Relaxed structures: HfTiGe2Si2

Films of HfTiGe2Si2 with (100) faces were cut to different thicknesses. Each has the bulk's composition, and bare surfaces. Indices refer to the conventional cell of the ordered crystal (C2). The in-plane lattice was held at the bulk's, and all atoms relaxed.

The (100) surface of HfTiGe2Si2 (C2), 4.3 Å film, relaxed in PBEsol (GPAW):
12
Lattice="5.066 0 0 0 8.5415 0 0 0 15.1744" pbc="T T F"
Ge 3.717 2.599 6.273
Ge 1.464 7.995 6.3
Si 3.418 6.171 6.421
Si 0.157 4.539 6.52
Ti 1.262 2.077 6.739
Hf 4.052 0.108 7.125
Hf 2.402 4.378 8.05
Ti 0.125 6.348 8.436
Si 1.231 0.268 8.655
Si 3.036 1.9 8.754
Ge 4.99 3.724 8.874
Ge 2.737 6.87 8.902

The (100) surface of HfTiGe2Si2 (C2), 6.5 Å film, relaxed in PBEsol (GPAW):
18
Lattice="5.066 0 0 0 8.5415 0 0 0 17.3488" pbc="T T F"
Ge 3.836 2.82 6.351
Ge 1.272 7.861 6.43
Hf 3.829 0.073 6.495
Ti 1.33 2.142 6.639
Si 3.616 5.84 6.608
Si 0.879 4.832 6.669
Si 0.081 0.731 8.674
Si 2.614 1.38 8.674
Ge 0.081 3.363 8.674
Hf 2.614 4.232 8.674
Ti 0.081 6.436 8.674
Ge 2.614 7.188 8.674
Ti 3.898 2.142 10.71
Si 4.349 4.832 10.68
Si 1.612 5.84 10.741
Hf 1.399 0.073 10.854
Ge 3.956 7.861 10.919
Ge 1.391 2.82 10.998

The (100) surface of HfTiGe2Si2 (C2), 8.7 Å film, relaxed in PBEsol (GPAW):
24
Lattice="5.066 0 0 0 8.5415 0 0 0 19.5233" pbc="T T F"
Ge 3.828 2.762 6.405
Si 3.623 5.908 6.469
Ge 1.285 7.988 6.456
Hf 3.851 0.077 6.55
Si 0.643 4.681 6.638
Ti 1.329 2.146 6.711
Hf 2.591 4.307 8.506
Ti 0.079 6.401 8.609
Ge 2.56 7.158 8.581
Si 0.184 0.762 8.719
Si 2.72 1.38 8.733
Ge 0.043 3.409 8.793
Ge 3.959 7.68 10.73
Si 3.818 5.032 10.804
Si 1.282 5.651 10.791
Ti 3.923 2.13 10.915
Ge 1.442 2.887 10.943
Hf 1.411 0.036 11.017
Ti 2.673 6.416 12.812
Si 3.359 0.41 12.885
Hf 0.151 4.348 12.973
Si 0.379 1.637 13.054
Ge 2.717 3.717 13.068
Ge 0.174 7.033 13.119
